Relaxed structures from a DFT study of interstitial Zn in GeTe (R3m)

They can include metastable forms and reference structures, such as a clean host or a free molecule. Learned potentials proposed many of the starting structures, and made any amorphous part.

A periodic cell (Ge25Te25Zn, charge +2), relaxed in r2SCAN+rVV10:
51
Lattice="0 0 -10.8076 10.4285 6.0209 -3.6025 0 -12.0418 -3.6025" pbc="T T T"
Te 8.419 -7.178 -16.423
Ge 8.331 -4.814 -14.46
Ge 8.348 2.085 -14.456
Ge 10.406 -1.208 -14.417
Te 2.074 -6.009 -12.953
Te 6.26 -6.016 -12.974
Te 0.042 -9.593 -12.893
Te 4.175 -2.414 -12.934
Te 8.374 -2.398 -12.908
Te 6.259 1.183 -12.926
Ge 4.082 -7.201 -10.927
Ge 6.18 -3.67 -10.897
Ge 2.051 -3.613 -10.873
Ge 8.307 -0.107 -10.881
Ge 6.203 3.562 -10.871
Ge 4.159 -0.045 -10.831
Ge 10.423 3.582 -10.846
Ge 0.14 0.081 -10.748
Te 8.354 -4.793 -9.387
Te 8.36 2.375 -9.365
Te 2.109 -8.422 -9.331
Te 0.053 -4.811 -9.293
Te 4.18 -4.831 -9.337
Te 2.148 -1.217 -9.292
Te 6.283 -1.249 -9.345
Te 4.181 2.396 -9.334
Ge 8.291 4.776 -7.576
Ge 0.042 -9.682 -7.282
Ge 8.326 -2.519 -7.285
Ge 6.247 1.106 -7.327
Ge 10.359 1.125 -7.317
Ge 2.111 1.204 -7.254
Ge 2.046 -6.069 -7.22
Ge 6.09 -5.947 -7.202
Ge 4.164 -2.448 -7.225
Te 6.206 3.575 -5.891
Te 0.014 -7.257 -5.731
Te 4.17 -7.241 -5.709
Te 2.122 -3.615 -5.707
Te 6.295 -3.606 -5.694
Te 0.042 0.007 -5.72
Te 4.209 -0.01 -5.738
Te 8.352 -0.034 -5.745
Zn 8.353 4.65 -4.673
Ge 4.073 -4.822 -3.678
Ge 2.112 -1.153 -3.715
Ge 4.16 2.392 -3.669
Ge 2.063 -8.442 -3.642
Ge 6.217 -1.248 -3.619
Te 0.105 -2.469 -2.223
Te 2.135 1.214 -2.122

A periodic cell (Ge25Te25Zn), relaxed in r2SCAN+rVV10:
51
Lattice="0 0 -10.8076 10.4285 6.0209 -3.6025 0 -12.0418 -3.6025" pbc="T T T"
Te 10.403 -3.669 -16.557
Ge 8.32 -4.837 -14.458
Ge 10.415 -1.227 -14.462
Ge 8.293 2.342 -14.316
Te 2.081 -6.029 -12.961
Te 4.176 -2.388 -12.974
Te 6.215 -6.029 -12.906
Te 8.352 -2.389 -12.936
Te 6.203 1.188 -12.882
Te 8.152 4.707 -12.541
Ge 4.174 -7.23 -10.919
Ge 2.077 -3.623 -10.872
Ge 6.189 -3.615 -10.912
Ge 8.32 -0.038 -10.867
Ge 6.248 3.601 -10.857
Ge 10.406 3.599 -10.859
Ge 4.147 0.006 -10.84
Te 8.396 -4.726 -9.496
Te 2.035 -1.204 -9.354
Te 6.252 -1.207 -9.357
Te 2.098 -8.427 -9.342
Te 0.027 -4.818 -9.325
Te 4.197 -4.825 -9.338
Te 8.319 2.375 -9.304
Te 10.426 6.018 -9.323
Te 4.088 2.356 -9.211
Ge 8.489 4.891 -7.567
Ge 0.083 -9.604 -7.394
Ge 2.181 1.253 -7.352
Ge 4.154 -2.42 -7.261
Ge 8.335 -2.427 -7.27
Ge 10.396 1.139 -7.308
Ge 6.264 1.199 -7.316
Ge 2.079 -6.043 -7.249
Ge 6.183 -6.041 -7.11
Te 0.024 -7.234 -5.766
Te 6.208 3.58 -5.775
Te 4.134 -7.268 -5.678
Te 2.11 -3.617 -5.737
Te 6.274 -3.596 -5.721
Te 4.184 0.004 -5.741
Te 8.351 0.021 -5.733
Zn 8.433 4.857 -4.544
Ge 2.159 -1.151 -3.799
Ge 4.132 -4.829 -3.665
Ge 4.2 2.419 -3.74
Ge 2.082 -8.466 -3.632
Ge 6.238 -1.209 -3.642
Te 0.114 -2.41 -2.297
Te 2.074 1.195 -2.153
Ge 0.171 0.09 -0.24

A periodic cell (Ge25Te25Zn, charge +1, atomic moments summing to 0.5 μB), relaxed in r2SCAN+rVV10:
51
Lattice="0 0 -10.8076 10.4285 6.0209 -3.6025 0 -12.0418 -3.6025" pbc="T T T"
Ge 8.313 -4.853 -14.463
Ge 10.414 -1.239 -14.435
Ge 8.303 2.226 -14.368
Te 4.157 -2.417 -12.953
Te 0.002 -9.667 -12.921
Te 2.08 -6.042 -12.937
Te 6.232 -6.045 -12.934
Te 8.355 -2.422 -12.921
Te 6.228 1.163 -12.897
Te 8.248 4.736 -12.705
Ge 4.17 -7.236 -10.897
Ge 2.049 -3.64 -10.872
Ge 6.157 -3.64 -10.919
Ge 8.317 -0.089 -10.863
Ge 6.248 3.583 -10.907
Ge 10.406 3.569 -10.859
Ge 4.158 -0.027 -10.821
Te 8.347 -4.753 -9.472
Te 2.102 -8.445 -9.336
Te 0.03 -4.844 -9.307
Te 4.175 -4.84 -9.337
Te 2.084 -1.221 -9.323
Te 6.264 -1.235 -9.334
Te 4.132 2.361 -9.257
Te 8.331 2.365 -9.333
Ge 8.453 4.855 -7.61
Ge 0.084 -9.661 -7.347
Ge 8.323 -2.47 -7.269
Ge 10.377 1.091 -7.312
Ge 2.189 1.24 -7.338
Ge 6.269 1.164 -7.293
Ge 2.045 -6.063 -7.233
Ge 6.098 -6.002 -7.158
Ge 4.152 -2.439 -7.235
Te 0.007 -7.27 -5.745
Te 4.141 -7.267 -5.692
Te 2.104 -3.635 -5.716
Te 6.266 -3.61 -5.704
Te -0.001 -0.021 -5.722
Te 4.186 -0.016 -5.733
Te 8.343 -0.023 -5.732
Te 6.228 3.567 -5.737
Zn 8.455 4.875 -4.607
Ge 4.102 -4.837 -3.658
Ge 2.116 -1.158 -3.741
Ge 4.254 2.43 -3.745
Ge 2.076 -8.47 -3.614
Ge 6.225 -1.255 -3.629
Te 0.069 -2.472 -2.262
Te 2.09 1.183 -2.107
Ge 0.252 0.12 -0.145

A periodic cell (Ge25Te25Zn, charge +2), relaxed in r2SCAN+rVV10:
51
Lattice="0 0 -10.8076 10.4285 6.0209 -3.6025 0 -12.0418 -3.6025" pbc="T T T"
Te 8.346 -7.189 -16.592
Zn 5.827 -5.766 -15.403
Ge 8.469 -4.77 -14.416
Ge 10.376 -1.185 -14.448
Te 0.053 -9.58 -12.969
Te 2.058 -5.987 -12.955
Te 6.272 1.223 -12.975
Te 10.414 1.258 -12.975
Te 4.177 -9.603 -12.939
Te 8.366 -2.364 -12.933
Te 4.194 -2.334 -12.915
Te 6.391 -6.01 -12.839
Ge 2.078 -10.837 -10.872
Ge 4.12 -7.234 -10.882
Ge 2.003 -3.572 -10.882
Ge 6.244 -3.586 -10.86
Ge 8.321 0.017 -10.873
Ge 10.325 3.672 -10.928
Ge 4.133 0.03 -10.834
Ge 6.265 3.495 -10.82
Te 2.086 -8.415 -9.361
Te 6.276 -8.415 -9.389
Te 4.169 -4.785 -9.38
Te 2.084 -1.165 -9.358
Te 8.38 -4.783 -9.348
Te 6.288 -1.158 -9.34
Te 8.386 2.434 -9.336
Ge 6.256 -6.002 -7.537
Ge 2.038 -5.972 -7.356
Ge 8.466 -2.373 -7.377
Ge 0.024 -9.596 -7.277
Ge 10.405 -5.965 -7.279
Ge 4.104 -2.429 -7.338
Ge 6.221 1.158 -7.292
Ge 8.368 4.802 -7.261
Ge 10.356 1.228 -7.242
Te 4.125 -7.283 -5.945
Te 6.316 -3.479 -5.885
Te 2.117 -10.813 -5.759
Te 0.029 -7.18 -5.775
Te 2.069 -3.579 -5.786
Te 4.189 -0.013 -5.782
Te 8.351 0.022 -5.757
Te 0.063 0.02 -5.729
Ge 4.17 2.295 -3.766
Ge 2.091 -8.407 -3.703
Ge 6.25 -1.209 -3.688
Ge 8.284 2.41 -3.704
Ge 3.782 -4.558 -3.641
Ge 2.057 -1.175 -3.641
Te 0.035 -2.376 -2.114

A periodic cell (Ge25Te25Zn, charge +2), relaxed in r2SCAN+rVV10:
51
Lattice="0 0 -10.8076 10.4285 6.0209 -3.6025 0 -12.0418 -3.6025" pbc="T T T"
Zn 6.107 -6.639 -15.3
Ge 10.367 -1.201 -14.482
Ge 8.359 -4.746 -14.385
Te 0.019 -9.603 -12.969
Te 2.077 -6.014 -12.955
Te 6.224 1.182 -12.985
Te 10.38 1.237 -12.981
Te 8.387 4.825 -13.047
Te 4.166 -2.39 -12.949
Te 8.352 -2.349 -12.933
Te 6.31 -5.887 -12.801
Ge 4.095 -7.265 -10.881
Ge 8.299 -7.23 -10.866
Ge 1.962 -3.612 -10.897
Ge 6.202 -3.574 -10.862
Ge 10.401 -3.607 -10.871
Ge 6.233 3.066 -10.861
Ge 10.345 3.636 -10.902
Ge 4.084 -0.079 -10.843
Ge 8.299 -0.049 -10.842
Te 2.054 -8.427 -9.366
Te 6.248 -8.429 -9.376
Te 4.152 -4.795 -9.391
Te 10.423 -1.179 -9.354
Te 0.006 -12.028 -9.326
Te 8.349 -4.782 -9.335
Te 2.057 -1.206 -9.348
Te 6.256 -1.174 -9.306
Te 4.15 2.353 -9.339
Te 8.358 2.397 -9.31
Ge 6.165 -6.027 -7.528
Ge 1.905 -5.951 -7.379
Ge 4.094 -2.465 -7.3
Ge 8.311 -2.432 -7.279
Ge 6.191 1.119 -7.269
Ge 2.02 1.161 -7.254
Ge 10.374 1.169 -7.221
Te 4.061 -7.232 -6.004
Te 2.08 -10.839 -5.762
Te 2.064 -3.607 -5.765
Te 6.252 -3.612 -5.785
Te 4.159 -0.034 -5.764
Te 8.331 -0.001 -5.735
Ge 4.105 2.308 -3.763
Ge 0.001 -11.973 -3.739
Ge 2.038 -8.444 -3.687
Ge 4.01 -4.734 -3.662
Ge 6.201 -1.331 -3.727
Ge 2.026 -1.226 -3.66
Ge 8.237 2.384 -3.721
Te 0.01 -2.397 -2.117

A periodic cell (Ge25Te25Zn, charge +1, atomic moments summing to 0.5 μB), relaxed in r2SCAN+rVV10:
51
Lattice="0 0 -10.8076 10.4285 6.0209 -3.6025 0 -12.0418 -3.6025" pbc="T T T"
Te 8.38 -7.191 -16.629
Ge 6.228 -8.434 -15.536
Ge 10.354 -1.225 -14.472
Ge 8.337 -4.855 -14.424
Zn 6.278 -8.402 -13.151
Te 6.282 1.163 -13.07
Te 4.183 -2.394 -12.957
Te 0.036 -9.607 -12.94
Te 2.159 -6.026 -12.884
Te 10.407 -6.021 -12.869
Te 8.357 -2.401 -12.949
Te 6.269 -5.812 -12.827
Te 4.053 -9.696 -12.738
Ge 10.403 -3.624 -10.852
Ge 8.271 -0.021 -10.857
Ge 2.046 -10.854 -10.829
Ge 4.069 -7.254 -10.784
Ge 8.372 -7.196 -10.792
Ge 2.051 -3.611 -10.837
Ge 6.23 -3.592 -10.804
Ge 4.161 -0.004 -10.81
Ge 10.381 3.638 -10.818
Te 2.058 -8.427 -9.277
Te 6.268 -8.414 -9.307
Te 0.01 -4.789 -9.347
Te 4.194 -4.774 -9.305
Te 8.369 -4.773 -9.281
Te 2.118 -1.175 -9.338
Te 6.278 -1.13 -9.282
Te 8.518 2.328 -9.213
Ge 4.061 -9.682 -7.377
Ge 1.885 -5.966 -7.357
Ge 6.234 -6 -7.383
Ge 4.115 -2.446 -7.257
Ge 8.324 -2.42 -7.23
Ge 6.174 1.15 -7.184
Te 4.141 -7.165 -5.868
Te 2.083 -10.829 -5.72
Te 0.011 -7.207 -5.749
Te 2.09 -3.588 -5.745
Te 6.279 -3.604 -5.742
Te 4.15 -0.006 -5.668
Te 8.382 0.014 -5.703
Ge 0.109 -11.976 -3.754
Ge 6.2 -1.386 -3.756
Ge 8.339 2.392 -3.77
Ge 4.11 -4.851 -3.653
Ge 2.075 -8.426 -3.607
Ge 0 -4.833 -3.596
Ge 2.056 -1.202 -3.649
Te 0.042 -2.389 -2.072

A periodic cell (Ge25Te25Zn, charge +1, atomic moments summing to 0.5 μB), relaxed in r2SCAN+rVV10:
51
Lattice="0 0 -10.8076 10.4285 6.0209 -3.6025 0 -12.0418 -3.6025" pbc="T T T"
Ge 8.233 -4.748 -14.52
Ge 10.381 -1.215 -14.464
Ge 4.234 -4.887 -14.429
Te 10.425 -5.966 -13.044
Te 0.005 -9.611 -12.941
Te 4.184 -9.614 -12.921
Te 2.111 -6.002 -12.912
Te 6.312 -6.029 -12.922
Te 8.339 -2.382 -12.948
Te 6.23 1.203 -12.877
Te 10.41 1.178 -12.893
Te 8.331 4.807 -12.92
Te 4.295 -2.455 -12.809
Ge 2.09 -10.773 -11.007
Ge 4.144 -7.237 -10.857
Ge 4.16 0.008 -10.858
Ge 6.267 3.61 -10.899
Ge 10.388 3.643 -10.946
Ge 6.244 -3.665 -10.821
Ge 2.018 -3.645 -10.776
Ge 10.356 -3.558 -10.845
Ge 8.295 0.014 -10.848
Te 2.101 -8.427 -9.363
Te 4.189 -4.826 -9.306
Te 8.387 -4.816 -9.298
Te 2.08 -1.203 -9.307
Te 6.267 -1.198 -9.308
Te 10.422 -1.194 -9.319
Te 8.35 2.422 -9.314
Ge 6.333 1.283 -7.404
Ge 2.04 -6.123 -7.301
Ge 6.233 -6.014 -7.261
Ge 10.4 -6.032 -7.258
Ge 4.165 -2.369 -7.298
Ge 8.285 -2.409 -7.258
Ge 4.194 -9.575 -7.234
Ge 10.297 1.151 -7.192
Ge 8.354 4.816 -7.229
Te 2.082 -3.643 -5.877
Te 4.217 0.083 -5.803
Te 2.094 -10.738 -5.703
Te 4.202 -7.198 -5.726
Te 6.258 -3.599 -5.726
Te 8.306 -0.015 -5.713
Te 6.285 3.624 -5.748
Te 10.302 3.549 -5.557
Ge 2.101 -0.437 -4.157
Ge 2.042 -8.38 -3.618
Ge 6.191 -1.19 -3.638
Ge 8.295 2.372 -3.643
Zn 2.052 -2.711 -3.371

A periodic cell (Ge25Te25Zn), relaxed in r2SCAN+rVV10:
51
Lattice="0 0 -10.8076 10.4285 6.0209 -3.6025 0 -12.0418 -3.6025" pbc="T T T"
Te 10.376 -3.734 -16.56
Te 8.123 -7.243 -15.954
Ge 2.014 -8.544 -14.405
Ge 8.288 -4.821 -14.385
Ge 6.222 -1.276 -14.381
Zn 8.335 1.625 -14.367
Te 2.088 -6.073 -12.925
Te 4.189 -2.422 -12.93
Te 8.372 -2.375 -12.86
Te 6.224 1.166 -12.855
Te 6.212 -6.042 -12.841
Ge 4.157 -7.258 -10.897
Ge 6.208 -3.66 -10.896
Ge 0.013 -7.358 -10.85
Ge 2.071 -3.692 -10.829
Ge 4.108 -0.068 -10.83
Ge 8.297 -0.074 -10.835
Ge 6.204 3.525 -10.808
Ge 10.398 3.547 -10.845
Te 6.287 -8.41 -9.409
Te 8.408 -4.794 -9.403
Te 2.002 -1.238 -9.365
Te 2.108 -8.459 -9.309
Te 0.09 -4.874 -9.272
Te 4.208 -4.825 -9.308
Te 6.253 -1.224 -9.317
Te 8.329 2.361 -9.276
Te 4.066 2.322 -9.189
Ge 8.418 4.822 -7.408
Ge 0.038 -9.67 -7.334
Ge 2.064 -6.126 -7.267
Ge 4.131 -2.457 -7.274
Ge 8.301 -2.536 -7.275
Ge 2.127 1.159 -7.31
Ge 6.253 1.184 -7.323
Ge 6.217 -6.083 -7.088
Te 8.364 0.017 -5.753
Te 0.026 -7.262 -5.728
Te 4.167 -7.268 -5.671
Te 2.13 -3.644 -5.723
Te 6.251 -3.596 -5.69
Te 0.012 -0.001 -5.695
Te 4.218 0.012 -5.732
Ge 8.583 3.986 -4.02
Ge 10.419 5.918 -4.015
Ge 2.216 -1.201 -3.863
Ge -0.001 -4.944 -3.713
Ge 4.212 2.347 -3.67
Ge 4.127 -4.903 -3.645
Te 0.21 -2.417 -2.378
Te 2.128 1.179 -2.178

A periodic cell (Ge25Te25Zn, charge +2), relaxed in r2SCAN+rVV10:
51
Lattice="0 0 -10.8076 10.4285 6.0209 -3.6025 0 -12.0418 -3.6025" pbc="T T T"
Te 8.376 -7.195 -16.593
Ge 6.29 -8.399 -15.444
Ge 8.344 -4.831 -14.459
Ge 10.35 -1.216 -14.47
Te 0.035 -9.609 -12.956
Zn 6.333 -8.377 -12.972
Te 8.352 -2.404 -12.95
Te 6.273 1.18 -13.022
Te 2.143 -6.022 -12.893
Te 10.411 -6.019 -12.886
Te 6.257 -5.793 -12.879
Te 4.177 -2.4 -12.95
Te 4.084 -9.677 -12.807
Ge 8.279 -0.047 -10.881
Ge 10.409 3.643 -10.857
Ge 2.023 -10.867 -10.84
Ge 4.05 -7.243 -10.787
Ge 8.365 -7.2 -10.777
Ge 2.046 -3.615 -10.846
Ge 6.202 -3.575 -10.804
Ge 10.378 -3.614 -10.847
Ge 4.172 -0.009 -10.85
Te 2.12 -1.175 -9.355
Te 2.056 -8.433 -9.284
Te 6.259 -8.42 -9.291
Te 0.012 -4.794 -9.332
Te 4.181 -4.78 -9.287
Te 8.348 -4.773 -9.278
Te 6.276 -1.142 -9.29
Te 8.534 2.31 -9.278
Ge 4.124 -9.651 -7.38
Ge 1.898 -5.978 -7.361
Ge 6.203 -6.006 -7.354
Ge 4.114 -2.454 -7.267
Ge 8.312 -2.426 -7.241
Ge 6.176 1.121 -7.186
Ge 10.421 1.155 -7.195
Te 4.149 -7.186 -5.818
Te 2.09 -10.823 -5.721
Te 0.007 -7.208 -5.74
Te 2.086 -3.591 -5.747
Te 6.275 -3.601 -5.729
Te 4.149 -0.012 -5.68
Te 8.368 0.006 -5.68
Ge 0.158 -11.94 -3.814
Ge 6.188 -1.374 -3.757
Ge 4.089 -4.836 -3.679
Ge 8.322 2.372 -3.748
Ge 2.07 -8.412 -3.643
Ge 2.046 -1.226 -3.643
Te 0.03 -2.406 -2.074

A periodic cell (Ge25Te25Zn, charge +2), relaxed in r2SCAN+rVV10:
51
Lattice="0 0 -10.8076 10.4285 6.0209 -3.6025 0 -12.0418 -3.6025" pbc="T T T"
Te 8.4 -7.111 -16.587
Ge 8.307 -4.779 -14.425
Zn 8.38 0.787 -14.201
Te 0.035 -9.619 -12.932
Te 2.09 -6.024 -12.92
Te 6.275 -6.024 -12.926
Te 4.136 -2.445 -12.924
Te 8.374 -2.415 -12.911
Te 6.177 1.129 -12.84
Ge 4.064 -7.165 -10.924
Ge 8.315 -7.179 -10.95
Ge 6.215 -3.639 -10.858
Ge 10.416 -3.618 -10.853
Ge 0.081 -7.329 -10.824
Ge 2.046 -3.608 -10.834
Ge 4.133 -0.059 -10.834
Ge 8.302 -0.048 -10.766
Ge 6.203 3.568 -10.825
Ge 10.419 3.589 -10.834
Te 6.266 -8.397 -9.413
Te 8.364 -4.816 -9.36
Te 2.147 -8.453 -9.316
Te 4.176 -4.815 -9.348
Te 2.094 -1.215 -9.296
Te 6.25 -1.239 -9.299
Te 4.168 2.392 -9.34
Te 8.349 2.394 -9.301
Te 0.143 -4.864 -9.211
Ge 6.187 -5.972 -7.258
Ge 8.3 -2.549 -7.297
Ge 6.229 1.215 -7.33
Ge 10.416 1.221 -7.289
Ge 2.087 -6.079 -7.194
Ge 4.137 -2.433 -7.24
Ge 2.058 1.175 -7.228
Te 8.333 -0.056 -5.897
Te 0.029 -7.248 -5.695
Te 4.228 -7.243 -5.706
Te 2.105 -3.629 -5.697
Te 6.261 -3.628 -5.717
Te 0.008 -0.002 -5.707
Te 4.185 -0.019 -5.713
Ge 8.407 3.106 -4.137
Ge 2.204 -1.074 -3.78
Ge 0.06 -11.978 -3.652
Ge 2.058 -8.417 -3.65
Ge 4.121 -4.844 -3.65
Ge 6.133 -1.293 -3.592
Ge 4.201 2.404 -3.637
Te 0.051 -2.369 -2.164
Te 2.139 1.227 -2.162

A periodic cell (Ge25Te25Zn, charge +1, atomic moments summing to 0.5 μB), relaxed in r2SCAN+rVV10:
51
Lattice="0 0 -10.8076 10.4285 6.0209 -3.6025 0 -12.0418 -3.6025" pbc="T T T"
Te 8.36 -7.142 -16.51
Ge 8.313 -4.786 -14.42
Zn 8.334 0.909 -14.185
Te 0.041 -9.628 -12.928
Te 2.096 -6.026 -12.926
Te 6.272 -6.02 -12.937
Te 4.142 -2.448 -12.921
Te 8.379 -2.415 -12.902
Te 6.149 1.111 -12.765
Ge 8.361 -7.174 -11.006
Ge 4.072 -7.173 -10.92
Ge 6.218 -3.638 -10.86
Ge 6.235 3.581 -10.855
Ge 0.068 -7.317 -10.819
Ge 2.029 -3.617 -10.836
Ge 10.415 -3.631 -10.85
Ge 4.137 -0.056 -10.847
Ge 8.287 -0.051 -10.769
Te 6.265 -8.392 -9.446
Te 8.367 -4.828 -9.358
Te 2.152 -8.457 -9.323
Te 4.175 -4.813 -9.346
Te 2.072 -1.225 -9.271
Te 6.248 -1.248 -9.286
Te 4.17 2.374 -9.317
Te 8.347 2.388 -9.301
Te 0.135 -4.886 -9.197
Ge 8.307 -2.526 -7.295
Ge 0.006 -2.412 -7.254
Ge 2.105 1.182 -7.287
Ge 6.238 1.218 -7.343
Ge 2.085 -6.096 -7.215
Ge 6.192 -5.984 -7.246
Ge 4.135 -2.415 -7.242
Te 8.352 -0.042 -5.873
Te 0.032 -7.252 -5.697
Te 4.229 -7.25 -5.695
Te 2.108 -3.63 -5.707
Te 6.263 -3.622 -5.716
Te 0.024 0.003 -5.708
Te 4.19 -0.011 -5.708
Ge 8.368 3.173 -4.165
Ge 2.176 -1.139 -3.804
Ge 2.07 -8.439 -3.655
Ge 0.003 -4.79 -3.69
Ge 4.123 -4.841 -3.655
Ge 0.035 -12.005 -3.627
Ge 6.138 -1.283 -3.583
Ge 4.202 2.385 -3.629
Te 0.057 -2.343 -2.198
Te 2.131 1.198 -2.147

A periodic cell (Ge50Te50Zn, charge +2), relaxed in r2SCAN+rVV10:
101
Lattice="10.4285 -6.0209 -7.205 0 12.0418 -7.205 10.4285 6.0209 7.205" pbc="T T T"
Ge 10.448 3.529 -10.869
Ge 12.532 7.166 -10.852
Ge 8.349 7.226 -10.788
Te 16.62 9.643 -9.56
Te 10.421 -1.162 -9.371
Te 8.346 2.453 -9.395
Te 12.515 2.452 -9.374
Te 6.251 6.073 -9.369
Te 10.436 6.074 -9.373
Te 14.606 6.06 -9.382
Te 4.181 9.711 -9.364
Te 12.508 9.713 -9.367
Te 8.346 9.731 -9.315
Zn 18.771 10.63 -8.286
Ge 10.41 1.14 -7.256
Ge 8.352 4.719 -7.259
Ge 12.521 4.745 -7.251
Ge 6.25 8.31 -7.269
Ge 10.443 8.313 -7.271
Ge 14.599 8.361 -7.297
Ge 8.355 11.896 -7.273
Ge 4.202 11.985 -7.241
Ge 12.506 11.982 -7.244
Ge 10.562 -5.919 -7.124
Te 8.344 0.049 -5.775
Te 12.506 0.069 -5.776
Te 6.263 3.657 -5.773
Te 10.429 3.658 -5.776
Te 14.598 3.66 -5.766
Te 8.342 7.245 -5.782
Te 4.151 7.265 -5.795
Te 12.533 7.267 -5.794
Te 16.681 7.26 -5.811
Te 6.263 10.855 -5.786
Te 10.431 10.853 -5.789
Te 10.453 -3.489 -5.73
Te 2.128 10.902 -5.731
Te 14.557 10.897 -5.727
Te 18.768 11.067 -5.649
Ge 14.507 -1.186 -3.716
Ge 16.664 2.329 -3.658
Ge 6.272 5.942 -3.658
Ge 10.435 5.947 -3.661
Ge 18.781 5.938 -3.652
Ge 8.355 9.473 -3.68
Ge 16.687 9.548 -3.667
Ge 6.261 13.086 -3.721
Ge 10.445 13.091 -3.718
Ge 6.266 -1.213 -3.593
Ge 10.432 -1.214 -3.596
Ge 4.187 2.373 -3.629
Ge 8.351 2.368 -3.635
Ge 12.515 2.373 -3.628
Ge 2.081 5.945 -3.642
Ge 14.625 5.947 -3.639
Ge 4.176 9.547 -3.648
Ge 12.53 9.548 -3.646
Ge 14.601 13.187 -3.645
Te 10.491 15.664 -2.357
Te 2.093 1.264 -2.154
Te 14.594 1.265 -2.158
Te 18.772 1.256 -2.18
Te 4.163 4.88 -2.174
Te 8.347 4.876 -2.177
Te 12.524 4.879 -2.177
Te 16.698 4.859 -2.167
Te 6.264 8.458 -2.175
Te 10.431 8.456 -2.168
Te 14.608 8.47 -2.17
Te 8.346 12.054 -2.188
Te 12.513 12.082 -2.173
Te 6.257 1.295 -2.142
Te 10.431 1.293 -2.143
Ge 6.246 3.56 -0.054
Ge 10.46 3.559 -0.055
Ge 18.78 3.551 -0.051
Ge 8.354 7.18 -0.053
Ge 12.55 7.182 -0.051
Ge 6.255 10.727 -0.055
Ge 10.447 10.732 -0.054
Ge 8.344 14.112 -0.131
Ge 12.525 14.386 -0.091
Ge 2.112 3.588 -0.04
Ge 14.592 3.588 -0.041
Ge 4.15 7.184 -0.049
Ge 16.718 7.163 -0.048
Ge 14.613 10.762 -0.041
Ge 16.564 0.102 0.092
Te 8.343 2.437 1.388
Te 4.172 2.481 1.432
Te 12.519 2.479 1.43
Te 6.251 6.098 1.42
Te 10.444 6.095 1.417
Te 14.613 6.089 1.429
Te 8.345 9.68 1.429
Te 12.515 9.681 1.439
Te 10.43 13.284 1.392
Te 16.662 2.538 1.477
Ge 8.336 4.656 3.233
Ge 12.618 4.833 3.492
Ge 10.463 8.348 3.547

A periodic cell (Ge50Te50Zn), relaxed in r2SCAN+rVV10:
101
Lattice="10.4285 -6.0209 -7.205 0 12.0418 -7.205 10.4285 6.0209 7.205" pbc="T T T"
Ge 10.426 3.522 -10.82
Ge 12.51 7.146 -10.843
Ge 8.339 7.22 -10.735
Te 16.663 9.702 -9.487
Te 10.416 -1.147 -9.357
Te 14.592 6.079 -9.358
Te 4.195 9.701 -9.375
Te 12.5 9.674 -9.368
Te 8.324 2.449 -9.329
Te 12.515 2.45 -9.35
Te 6.208 6.078 -9.277
Te 10.436 6.059 -9.326
Te 8.346 9.741 -9.288
Ge 18.955 10.076 -7.793
Ge 12.529 11.96 -7.251
Ge 10.428 1.137 -7.237
Ge 8.342 4.74 -7.23
Ge 12.515 4.754 -7.219
Ge 10.442 8.332 -7.227
Ge 6.257 8.365 -7.225
Ge 14.625 8.368 -7.237
Ge 4.13 11.976 -7.243
Ge 8.341 11.978 -7.219
Ge 16.707 12.022 -7.005
Te 10.368 -3.629 -5.785
Te 8.352 0.047 -5.767
Te 10.418 3.655 -5.756
Te 4.165 7.276 -5.758
Te 12.523 7.263 -5.762
Te 1.99 10.882 -5.846
Te 6.224 10.901 -5.759
Te 10.434 10.863 -5.774
Te 12.489 0.034 -5.749
Te 14.585 3.649 -5.735
Te 6.261 3.65 -5.749
Te 8.335 7.266 -5.734
Te 16.64 7.262 -5.717
Te 14.565 10.878 -5.705
Te 18.555 10.935 -5.258
Ge 14.549 -1.209 -3.68
Ge 16.675 2.36 -3.659
Ge 8.318 9.501 -3.675
Ge 4.158 9.582 -3.671
Ge 10.46 13.107 -3.7
Ge 6.249 13.198 -3.657
Ge 10.425 -1.283 -3.641
Ge 6.3 -1.23 -3.586
Ge 8.349 2.346 -3.616
Ge 12.523 2.342 -3.616
Ge 4.193 2.38 -3.625
Ge 6.239 5.947 -3.608
Ge 10.421 5.941 -3.612
Ge 2.082 5.962 -3.628
Ge 14.577 5.963 -3.608
Ge 18.768 5.968 -3.635
Ge 12.515 9.537 -3.577
Ge 16.695 9.566 -3.626
Ge 14.609 13.17 -3.607
Te 10.647 15.709 -2.462
Te 2.071 1.258 -2.196
Te 18.793 1.28 -2.229
Te 16.675 4.864 -2.166
Te 6.213 8.473 -2.174
Te 8.339 12.118 -2.171
Te 12.5 12.061 -2.154
Te 10.429 1.239 -2.143
Te 6.251 1.281 -2.129
Te 14.599 1.26 -2.148
Te 12.499 4.842 -2.132
Te 4.157 4.857 -2.123
Te 8.325 4.857 -2.134
Te 10.378 8.456 -2.145
Te 14.518 8.433 -2.039
Ge 12.604 7.194 -0.084
Ge 16.744 7.184 -0.072
Ge 2.036 3.525 -0.019
Ge 18.774 3.546 -0.038
Ge 6.224 3.558 -0.011
Ge 10.432 3.57 -0.037
Ge 14.622 3.566 -0.048
Ge 4.144 7.151 -0.024
Ge 8.347 7.185 -0.033
Ge 6.218 10.764 -0.005
Ge 10.488 10.757 0.004
Ge 14.617 10.75 -0.038
Zn 8.333 13.762 0.003
Ge 12.519 14.377 -0.03
Te 8.33 2.474 1.445
Te 12.53 2.467 1.421
Te 6.235 6.085 1.448
Te 10.408 6.09 1.431
Te 14.647 6.091 1.414
Te 8.33 9.699 1.446
Te 4.115 2.452 1.453
Te 16.674 2.515 1.496
Te 12.533 9.662 1.47
Te 10.479 13.255 1.473
Ge 8.447 4.804 3.379
Ge 12.733 4.838 3.376
Ge 10.434 8.41 3.507
Ge 10.425 5.952 6.851
